Orthorhombic Hg3Ag from first principles

Hg3Ag was built from Au3Ag (Cmmm) by replacing Au by Cd, then replacing Cd by Hg.

Method
Structure relaxed by r2SCAN in our DFT code. Relaxed separately: the hybrid HSE06 (our DFT code) and PBEsol (our DFT code).

Computing times, on virtual CPUs of a shared AMD EPYC server
Method | k-points | One run
r2SCAN (our DFT code) | 8×8×13 | 51 s on 1 CPU
r2SCAN (VASP) | 8×8×13 | not given
PBEsol (our DFT code) | 8×8×13 | 34 s on 1 CPU
r2SCAN+SOC (our DFT code) | 8×8×13 | 52 s on 2 CPUs
HISS (our DFT code) | 7×7×11 | 42 s on 6 CPUs
HSE06 (our DFT code) | 7×7×11 | 34 s on 6 CPUs
One run is the wall time to compute the 4-atom cell from scratch, at fixed geometry with those k-points, plus any analysis of its bands, orbitals and charges, which differs between methods.

The cell's proportions changed by 37% as it relaxed. A machine-learned potential finds that this structure, once disturbed, distorts and gains at least 31 meV per atom. HSE06 tends to make a metal's bands too wide and its moments too large, so a GGA is often nearer to measurement. The density of states is a broadened average over interpolated bands, and can be 20% or more from the value at the Fermi level itself.

Properties
Formation energy (eV/atom): r2SCAN gives 0.077, HSE06 gives 0.049, PBEsol gives 0.042
Volume per atom (Å³): r2SCAN gives 22.33, HSE06 gives 22.52, PBEsol gives 20.96
Bulk modulus (GPa): PBEsol gives 64
Density of states at E_F (states/eV per atom): r2SCAN gives 0.28, HSE06 gives 0.25, PBEsol gives 0.28
Shear modulus (GPa): PBEsol gives 8
Debye temperature from elasticity (K): PBEsol gives 95

It has no band gap in r2SCAN, and the states at the Fermi level are mainly Hg p and Hg s. It has none in HISS or HSE06 either. Local-orbital LDA in the program SIESTA disagrees on the bulk modulus, giving 155 GPa.

Stability
At 0 K, r2SCAN finds no imaginary vibration at the zone centre, though the hybrid HISS in our DFT code finds almost no stiffness against one strain. In r2SCAN it is unstable against its elements.

Structure
The crystal is orthorhombic (Cmmm). Its primitive cell in extended XYZ format, in Å:
4
Lattice="2.9225 -3.8749 0 2.9225 3.8749 0 0 0 3.9443" pbc="T T T"
Ag 0 0 0
Hg 2.922 0 0
Hg 1.461 1.937 1.972
Hg 1.461 -1.937 1.972